Computed properties of La3GeN (Pm-3m)

The starting structure is a calculated one, made by putting other elements into a structure from the Materials Project or the Crystallography Open Database and relaxing it with the learned potential PET-OMat.

How was it computed?
We optimised the atoms and lattice with plane-wave PBEsol in VASP, keeping the symmetry. We then ran the hybrid HSE06 (VASP) on the result. For comparison we relaxed it with the machine-learned potential PET-OMat-S and r2SCAN (VASP).

Computing times, on virtual CPUs of a shared AMD EPYC server
Method | k-points | One run
PBEsol (VASP) | 8×8×8 | 1.8 min on 2 CPUs
r2SCAN (VASP) | 8×8×8 | 1.9 min on 4 CPUs
rMS-RPBEl (VASP) | 8×8×8 | 83 s on 8 CPUs
HSE06 (VASP) | 8×8×8 | 22 min on 16 CPUs
PET-OMat-S | n/a | under 1 s on 1 CPU
One run is the wall time to compute the 5-atom cell from scratch, at fixed geometry with those k-points, plus any analysis of its bands, orbitals and charges, which differs between methods. HSE06 (VASP) takes its exact exchange from every second k-point along each axis.

A machine-learned potential finds that this structure, once disturbed, distorts and gains at least 11 meV per atom. HSE06 tends to make a metal's bands too wide and its moments too large, so a GGA is often nearer to measurement. The density of states is a broadened average over interpolated bands, and can be 20% or more from the value at the Fermi level itself.

What does the calculation predict?
Property | PBEsol | HSE06 | PET-OMat-S | r2SCAN
Formation energy (eV/atom) | −0.974 | n/a | −0.936 | −1.066
Volume per atom (Å³) | 24.45 | n/a | 25.42 | 25.35
Bulk modulus (GPa) | n/a | n/a | 71 | n/a
Density of states at E_F (states/eV per atom) | 0.62 | 0.48 | n/a | 0.62

It has no band gap in PBEsol, and the states at the Fermi level are mainly La d. It has none in HSE06 either.

What is known of its stability?
At 0 K, PET-OMat-S finds it unstable, with imaginary vibration in a supercell of 40 atoms (down to 26i cm⁻¹).

Where are the atoms?
data_La3GeN
_symmetry_space_group_name_H-M 'Pm-3m'
_symmetry_Int_Tables_number 221
_cell_length_a 4.963
_cell_length_b 4.963
_cell_length_c 4.963
_cell_angle_alpha 90
_cell_angle_beta 90
_cell_angle_gamma 90
loop_
_atom_site_label
_atom_site_fract_x
_atom_site_fract_y
_atom_site_fract_z
N1 0.5 0.5 0.5
Ge1 0 0 0
La1 0 0.5 0.5